Relaxed structures: Ir2Rh

Films of Ir2Rh were cut with (0001), (10-10) or (10-11) faces. Each has the bulk's composition, and bare surfaces. Indices refer to the conventional cell of the ordered crystal (P-3m1). On the cubic axes of the simpler crystal in which Rh and Ir aren't told apart, (0001) is of the type {111}, (10-10) is of the type {211} and (10-11) is of the type {511}. The in-plane lattice was held at the bulk's, and all atoms relaxed.

The (10-10) surface of Ir2Rh (P-3m1), 9.3 Å film, relaxed in r2SCAN:
12
Lattice="2.7079 0 0 0 6.6326 0 0 0 21.564" pbc="T T F"
Ir 0 2.155 6.644
Rh 1.354 6.627 7.329
Ir 0 4.424 7.994
Ir 1.354 2.217 8.868
Rh 0 6.602 9.645
Ir 1.354 4.409 10.379
Ir 0 2.224 11.185
Rh 1.354 0.03 11.919
Ir 0 4.415 12.696
Ir 1.354 2.208 13.57
Rh 0 0.005 14.235
Ir 1.354 4.478 14.92

The (10-10) surface of Ir2Rh (P-3m1), 9.3 Å film, relaxed in PBEsol:
12
Lattice="2.697 0 0 0 6.6038 0 0 0 21.564" pbc="T T F"
Ir 0 2.142 6.657
Rh 1.348 6.598 7.344
Ir 0 4.402 8.004
Ir 1.348 2.206 8.878
Rh 0 6.577 9.646
Ir 1.348 4.392 10.378
Ir 0 2.212 11.186
Rh 1.348 0.027 11.918
Ir 0 4.398 12.686
Ir 1.348 2.202 13.56
Rh 0 0.006 14.22
Ir 1.348 4.462 14.907

The (10-10) surface of Ir2Rh (P-3m1), 9.3 Å film, relaxed in r2SCAN+SOC:
12
Lattice="2.7092 0 0 0 6.6356 0 0 0 21.564" pbc="T T F"
Ir 0 2.151 6.642
Rh 1.355 6.628 7.324
Ir 0 4.425 7.992
Ir 1.355 2.218 8.865
Rh 0 6.609 9.643
Ir 1.355 4.412 10.373
Ir 0 2.224 11.191
Rh 1.355 0.027 11.921
Ir 0 4.417 12.699
Ir 1.355 2.21 13.572
Rh 0 0.008 14.24
Ir 1.355 4.484 14.922

The (10-11) surface of Ir2Rh (P-3m1), 11.0 Å film, relaxed in r2SCAN:
15
Lattice="2.7079 0 0 -1.354 7.035 0 0 0 23.2741" pbc="T T F"
Ir 0 5.189 6.657
Rh 1.354 0.792 7.304
Ir 1.354 3.364 7.904
Ir 1.354 6.038 8.719
Rh 0 1.596 9.424
Ir 0 4.171 10.138
Ir 0 6.782 10.927
Rh 1.354 2.346 11.637
Ir 1.354 4.946 12.347
Ir 0 0.522 13.136
Rh 0 3.097 13.85
Ir 0 5.69 14.556
Ir 1.354 1.329 15.37
Rh 1.354 3.901 15.97
Ir 1.354 6.539 16.617

The (10-11) surface of Ir2Rh (P-3m1), 11.0 Å film, relaxed in PBEsol:
15
Lattice="2.697 0 0 -1.3485 7.0047 0 0 0 23.2741" pbc="T T F"
Ir 0 5.174 6.671
Rh 1.348 0.782 7.323
Ir 1.348 3.349 7.918
Ir 1.348 6.01 8.734
Rh 0 1.587 9.432
Ir 0 4.151 10.143
Ir 0 6.755 10.929
Rh 1.348 2.336 11.637
Ir 1.348 4.923 12.345
Ir 0 0.522 13.131
Rh 0 3.086 13.842
Ir 0 5.667 14.54
Ir 1.348 1.323 15.356
Rh 1.348 3.891 15.951
Ir 1.348 6.504 16.603

The (10-11) surface of Ir2Rh (P-3m1), 11.0 Å film, relaxed in r2SCAN+SOC:
15
Lattice="2.7092 0 0 -1.3546 7.0382 0 0 0 23.2741" pbc="T T F"
Ir 0 5.192 6.653
Rh 1.355 0.786 7.301
Ir 1.355 3.361 7.897
Ir 1.355 6.043 8.719
Rh 0 1.597 9.422
Ir 0 4.17 10.137
Ir 0 6.788 10.929
Rh 1.355 2.348 11.637
Ir 1.355 4.945 12.345
Ir 0 0.525 13.137
Rh 0 3.098 13.853
Ir 0 5.691 14.555
Ir 1.355 1.334 15.377
Rh 1.355 3.909 15.973
Ir 1.355 6.541 16.621
